KLiNb2S6 (R3)

This crystal was built from LiNbO3 (R-3) by replacing 50% of the Li by K in an ordered pattern, then replacing O by S.

Method
PBEsol: plane-wave DFT (Quantum ESPRESSO), gave the structure
HSE06: hybrid DFT (VASP), at the PBEsol geometry
SevenNet-0: machine-learned potential, relaxed for itself

Computing times, on virtual CPUs of a shared Intel Xeon server
Method | k-points | One run
PBEsol (Quantum ESPRESSO) | 4×4×4 | 3.1 min on 6 CPUs
r2SCAN (VASP) | 4×4×4 | not given
DD-r2SCANH (VASP) | 3×3×3 | not given
HSE06 (VASP) | 3×3×3 | not given
SevenNet-0 | n/a | under 1 s on 1 CPU
One run is the wall time to compute the 10-atom cell from scratch, at fixed geometry with those k-points, plus any analysis of its bands, orbitals and charges, which differs between methods. One run of DD-r2SCANH (VASP) leaves out the run for its permittivity.

An atom moved by 1.2 Å as the cell relaxed, so its bonds may not be those that it was built with. The formation energy's elemental references include the S8 molecule.

Structure
The crystal is trigonal (R3). Its primitive cell in POSCAR format:
KLiNb2S6
1.0
3.0591 1.7661 7.7248
-3.0591 1.7661 7.7248
0 -3.5323 7.7248
K Li S Nb
1 1 6 2
Direct
0.8532 0.8532 0.8532
0.0178 0.0178 0.0178
0.0651 0.4327 0.7332
0.9687 0.5955 0.3015
0.4327 0.7332 0.0651
0.5955 0.3015 0.9687
0.7332 0.0651 0.4327
0.3015 0.9687 0.5955
0.6696 0.6696 0.6696
0.3627 0.3627 0.3627

Stability
At 0 K, PBEsol in the program VASP finds no imaginary vibration at the zone centre.

Properties
Property | Method and value
Band gap (eV) | PBEsol gives 1.09, HSE06 gives 1.87
Formation energy (eV/atom) | PBEsol gives −1.077, SevenNet-0 gives −1.029
Volume per atom (Å³) | PBEsol gives 25.04, SevenNet-0 gives 25.86
Bulk modulus (GPa) | SevenNet-0 gives 20
Harmonic-mean electron mass (m_e) | PBEsol gives 1.099
Harmonic-mean hole mass (m_e) | PBEsol gives 0.66

In PBEsol the gap is indirect; the valence edge is mainly S p; the conduction edge is mainly Nb d and S p. AK13 in the program VASP disagrees on the harmonic-mean hole mass, giving 0.88 m_e.